Relaxed structures: VBO3

In VBO3, the spins of the V atoms were started parallel, alternating in sign from one plane of V to the next, or absent. The atoms, the lattice and the sizes of the moments relaxed in each state.

VBO3 (R-3c), spins ferromagnetic, relaxed in PBE (GPAW):
{"group": "R-3c", "cell": {"a": 4.647, "c": 14.699}, "sites": [["B", "6a", 0, 0, 0.25], ["O", "18e", 0, 0.2987, 0.25], ["V", "6b", 0, 0, 0]]}

VBO3 (R-3c), spins alternating (0001) planes, relaxed in PBE (GPAW):
{"group": "R-3c", "cell": {"a": 4.654, "c": 14.73}, "sites": [["B", "6a", 0, 0, 0.25], ["O", "18e", 0, 0.2982, 0.75], ["V", "6b", 0, 0, 0]]}

VBO3 (R-3c), no spin, relaxed in PBE (GPAW):
{"group": "R-3c", "cell": {"a": 4.623, "c": 14.61}, "sites": [["B", "6a", 0, 0, 0.25], ["O", "18e", 0, 0.3005, 0.25], ["V", "6b", 0, 0, 0]]}
